Relaxed structures: In2Ga2As3Sb

In In2Ga2As3Sb, one In atom in 8 (next to 4 As) was replaced by Mg or Sn. All runs used one cell of 32 atoms, in which the atoms and the lattice relaxed.

Mg substituting for In (next to 4 As) in In2Ga2As3Sb (R3m), 1 in 8, relaxed in PBEsol (VASP):
{"group": "R3m", "cell": {"a": 8.441, "c": 41.689}, "sites": [["As", "3a", 0, 0, 0.0042], ["As", "3a", 0, 0, 0.2528], ["As", "3a", 0, 0, 0.7476], ["As", "9b", 0.0091, 0.5045, 0.0044], ["As", "9b", 0.1669, 0.3337, 0.0807], ["As", "9b", 0.1672, 0.3345, 0.5866], ["Ga", "3a", 0, 0, 0.0629], ["Ga", "3a", 0, 0, 0.8058], ["Ga", "9b", 0.1667, 0.3333, 0.1393], ["Ga", "9b", 0.1676, 0.3351, 0.3959], ["In", "3a", 0, 0, 0.5644], ["In", "9b", 0.0065, 0.5032, 0.3169], ["In", "9b", 0.1678, 0.3357, 0.8972], ["Mg", "3a", 0, 0, 0.3145], ["Sb", "3a", 0, 0, 0.4965], ["Sb", "9b", 0.0008, 0.5004, 0.4962]]}

Sn substituting for In (next to 4 As) in In2Ga2As3Sb (R3m), 1 in 8, relaxed in PBEsol (VASP):
{"group": "R3m", "cell": {"a": 8.506, "c": 41.619}, "sites": [["As", "3a", 0, 0, 0.005], ["As", "3a", 0, 0, 0.2523], ["As", "3a", 0, 0, 0.7474], ["As", "9b", 0.0003, 0.5001, 0.7477], ["As", "9b", 0.0006, 0.5003, 0.2521], ["As", "9b", 0.1685, 0.337, 0.3382], ["Ga", "3a", 0, 0, 0.0643], ["Ga", "3a", 0, 0, 0.8066], ["Ga", "9b", 0.0001, 0.5, 0.8068], ["Ga", "9b", 0.0011, 0.5005, 0.0646], ["In", "3a", 0, 0, 0.563], ["In", "9b", 0.002, 0.501, 0.5632], ["In", "9b", 0.1685, 0.3371, 0.6485], ["Sb", "3a", 0, 0, 0.4954], ["Sb", "9b", 0.1668, 0.3336, 0.8288], ["Sn", "3a", 0, 0, 0.3162]]}
